Relaxed structures: LiPrGe

Films of LiPrGe with (10-10) faces were cut to different thicknesses. Each has the bulk's composition, and bare surfaces. The in-plane lattice was held at the bulk's, and all atoms relaxed.

LiPrGe (P-62m), spin-polarized, relaxed in PBEsol:
{"group": "P-62m", "cell": {"a": 7.105, "c": 4.37}, "sites": [["Ge", "1b", 0, 0, 0.5], ["Ge", "2c", "1/3", "2/3", 0], ["Li", "3f", 0, 0.2322, 0], ["Pr", "3g", 0, 0.5735, 0.5]]}

LiPrGe (P-62m), spin-polarized, relaxed in r2SCAN:
{"group": "P-62m", "cell": {"a": 7.348, "c": 4.365}, "sites": [["Ge", "1b", 0, 0, 0.5], ["Ge", "2c", "1/3", "2/3", 0], ["Li", "3f", 0, 0.2322, 0], ["Pr", "3g", 0, 0.5801, 0.5]]}
